Relaxed structures: LiZnP

In LiZnP, a fraction x of the P atoms was replaced by As. Every composition used one cell of 12 atoms with 4 of these sites, and the atoms and the lattice relaxed.

LiZnP (F-43m), relaxed in RPBE (GPAW):
{"group": "F-43m", "cell": {"a": 5.822}, "sites": [["Li", "4d", 0.25, 0.25, 0.75], ["P", "4a", 0, 0, 0], ["Zn", "4c", 0.25, 0.25, 0.25]]}

LiZnP (F-43m), relaxed in SCAN (GPAW):
{"group": "F-43m", "cell": {"a": 5.692}, "sites": [["Li", "4d", 0.25, 0.25, 0.75], ["P", "4a", 0, 0, 0], ["Zn", "4c", 0.25, 0.25, 0.25]]}

Li4Zn4AsP3 (P-43m), relaxed in RPBE (GPAW):
{"group": "P-43m", "cell": {"a": 5.877}, "sites": [["As", "1a", 0, 0, 0], ["Li", "4e", 0.2526, 0.2526, 0.7474], ["P", "3c", 0, 0.5, 0.5], ["Zn", "4e", 0.2536, 0.2536, 0.2536]]}

Li4Zn4AsP3 (P-43m), relaxed in SCAN (GPAW):
{"group": "P-43m", "cell": {"a": 5.742}, "sites": [["As", "1a", 0, 0, 0], ["Li", "4e", 0.2524, 0.2524, 0.7476], ["P", "3c", 0, 0.5, 0.5], ["Zn", "4e", 0.2534, 0.2534, 0.2534]]}

Li2Zn2AsP (P-4m2), relaxed in PBE (VASP):
{"group": "P-4m2", "cell": {"a": 4.141, "c": 5.867}, "sites": [["As", "1a", 0, 0, 0], ["Li", "2g", 0, 0.5, 0.2552], ["P", "1c", 0.5, 0.5, 0.5], ["Zn", "2g", 0, 0.5, 0.7422]]}

Li2Zn2AsP (P-4m2), relaxed in RPBE (GPAW):
{"group": "P-4m2", "cell": {"a": 4.193, "c": 5.939}, "sites": [["As", "1a", 0, 0, 0], ["Li", "2g", 0, 0.5, 0.2554], ["P", "1c", 0.5, 0.5, 0.5], ["Zn", "2g", 0, 0.5, 0.7427]]}

Li2Zn2AsP (P-4m2), relaxed in SCAN (GPAW):
{"group": "P-4m2", "cell": {"a": 4.092, "c": 5.797}, "sites": [["As", "1a", 0, 0, 0], ["Li", "2g", 0, 0.5, 0.255], ["P", "1c", 0.5, 0.5, 0.5], ["Zn", "2g", 0, 0.5, 0.7431]]}

Li4Zn4As3P (P-43m), relaxed in RPBE (GPAW):
{"group": "P-43m", "cell": {"a": 5.988}, "sites": [["As", "3d", 0, 0, 0.5], ["Li", "4e", 0.2529, 0.2529, 0.2529], ["P", "1b", 0.5, 0.5, 0.5], ["Zn", "4e", 0.2537, 0.2537, 0.7463]]}

Li4Zn4As3P (P-43m), relaxed in SCAN (GPAW):
{"group": "P-43m", "cell": {"a": 5.84}, "sites": [["As", "3d", 0, 0, 0.5], ["Li", "4e", 0.2524, 0.2524, 0.2524], ["P", "1b", 0.5, 0.5, 0.5], ["Zn", "4e", 0.2536, 0.2536, 0.7464]]}

LiZnAs (F-43m), relaxed in PBE (VASP):
{"group": "F-43m", "cell": {"a": 5.972}, "sites": [["As", "4a", 0, 0, 0], ["Li", "4d", 0.25, 0.25, 0.75], ["Zn", "4c", 0.25, 0.25, 0.25]]}

LiZnAs (F-43m), relaxed in RPBE (GPAW):
{"group": "F-43m", "cell": {"a": 6.044}, "sites": [["As", "4a", 0, 0, 0], ["Li", "4d", 0.25, 0.25, 0.75], ["Zn", "4c", 0.25, 0.25, 0.25]]}
